Relaxed structures: HfZrO4

Films of HfZrO4 with (100) faces were cut to different thicknesses. Each has the bulk's composition, and bare surfaces. Indices refer to the conventional cell of the ordered crystal (Pmmn). On the tetragonal axes of the simpler crystal in which Zr and Hf aren't told apart, (100) is of the type {100}. The in-plane lattice was held at the bulk's, and all atoms relaxed.

The (100) surface of HfZrO4 (Pmmn), 7.2 Å film, relaxed in PBEsol:
24
Lattice="10.3431 0 0 0 3.5758 0 0 0 18.3633" pbc="T T F"
O 5.548 1.788 6.338
O 0.373 1.788 6.371
O 3.128 1.788 6.414
O 8.316 1.788 6.404
Zr 4.399 0 6.762
Hf 9.585 0 6.78
Hf 1.771 1.788 7.876
Zr 6.941 1.788 7.853
O 0.664 0 8.165
O 5.823 0 8.156
O 3.129 0 8.332
O 8.314 0 8.328
O 2.029 1.788 10.035
O 7.214 1.788 10.032
O 4.52 1.788 10.207
O 9.68 1.788 10.198
Zr 3.402 0 10.51
Hf 8.572 0 10.488
Hf 0.759 1.788 11.583
Zr 5.944 1.788 11.602
O 7.215 0 11.949
O 2.027 0 11.959
O 4.795 0 12.025
O 9.97 0 11.992

The (100) surface of HfZrO4 (Pmmn), 8.9 Å film, relaxed in PBEsol:
30
Lattice="10.3431 0 0 0 3.5758 0 0 0 20.151" pbc="T T F"
O 5.1 1.788 6.416
O 10.268 1.788 6.448
O 2.64 1.788 6.492
O 7.825 1.788 6.488
Zr 3.959 0 6.716
Hf 9.143 0 6.742
Hf 1.337 1.788 8.076
Zr 6.507 1.788 8.064
O 0.143 0 8.274
O 2.677 0 8.274
O 5.305 0 8.26
O 7.87 0 8.282
Zr 3.719 0 10.076
Hf 8.894 0 10.076
O 2.06 1.788 10.076
O 4.635 1.788 10.076
O 7.234 1.788 10.076
O 9.802 1.788 10.076
O 0.143 0 11.877
O 2.677 0 11.877
O 5.305 0 11.891
O 7.87 0 11.869
Hf 1.337 1.788 12.075
Zr 6.507 1.788 12.087
Zr 3.959 0 13.435
Hf 9.143 0 13.409
O 2.64 1.788 13.659
O 5.1 1.788 13.735
O 7.825 1.788 13.663
O 10.268 1.788 13.703
